Tetragonal Fe5BSi2 from first principles

The starting structure is Materials Project mp-1188610.

Method
VASP relaxed the atoms and the lattice in PBE, with PBE PAW potentials (B, Si, Fe_pv), a 520 eV cutoff, Gaussian smearing of 0.1 eV and 7×7×7 k-points along the computed cell's own vectors. The spins are collinear and spin–orbit coupling is left out, so no moment has an orbital part. An atom's moment is the part within a sphere round it, so the atoms' moments needn't add up to the cell's. In a test, such moments on V to Ni lay typically 0.2 to 0.4 μB from measured ordered moments. In a test, a search of spin orders like the one below ended with antiparallel spins for three in four known antiferromagnets, and with parallel ones for seven in eight ferromagnets.

Computing times, on virtual CPUs of a shared Intel Xeon server
Method | k-points | Work | Runs | Total CPU time
PBE (VASP) | 7×7×7 | 1 cell of 16 atoms, relaxed | 5 | 9.6 h
A total includes any relaxation, mostly from another method's geometry, and further runs for band edges, spin states, other properties or references, whose cells and meshes can differ.

The PBE formation energy is against the pure elements, each relaxed by the same method, and has no fitted corrections. In a test on known compounds, such values lay typically 0.05 eV per atom from measured enthalpies, and over 0.18 in one case of ten. It doesn't show whether the crystal is stable against other compounds.

Structure
The crystal is tetragonal (I4/mcm). Its 16-atom cell in POSCAR format:
Fe5BSi2
1.0
-4.3477 4.3477 2.2037
4.3477 -4.3477 2.2037
4.3477 4.3477 -2.2037
B Si Fe
2 4 10
Direct
0.75 0.75 0
0.25 0.25 0
0.1676 0.6676 0.8351
0.8324 0.3324 0.1649
0.6676 0.8324 0.5
0.3324 0.1676 0.5
0.0716 0.2077 0.2792
0.9284 0.7923 0.7208
0.5716 0.2923 0.8639
0.4284 0.7077 0.1361
0.7923 0.0716 0.8639
0.2077 0.9284 0.1361
0.7077 0.5716 0.2792
0.2923 0.4284 0.7208
0.75 0.25 0.5
0.25 0.75 0.5

Spin moments in μB, in the same order of atoms:
PBE: −0.10 −0.10 −0.08 −0.08 −0.08 −0.08 1.72 1.72 1.72 1.72 1.72 1.72 1.72 1.72 1.91 1.91

Results
Property | Method and value
Net spin moment of the 16-atom cell | PBE gives 16.62 μB
Formation energy | PBE gives −0.350 eV/atom
Volume | PBE gives 10.41 Å³ per atom

In PBE the state given has parallel spins, and no gap or one of under 0.1 eV. Its spins started with sizes of 3 μB on Fe. The crystal was first relaxed from a start with parallel spins, and two other patterns of signs were then tried at that geometry. The first state is the one given. The nearest other had antiparallel spins that don't cancel, with a net moment of 11.84 μB for this cell, and lay 39 meV per atom of Fe above it. An order that wasn't tried may lie lower. The relaxation kept the symmetry of the atoms and their starting spins. Any distortions of under 0.02 Å were then averaged out.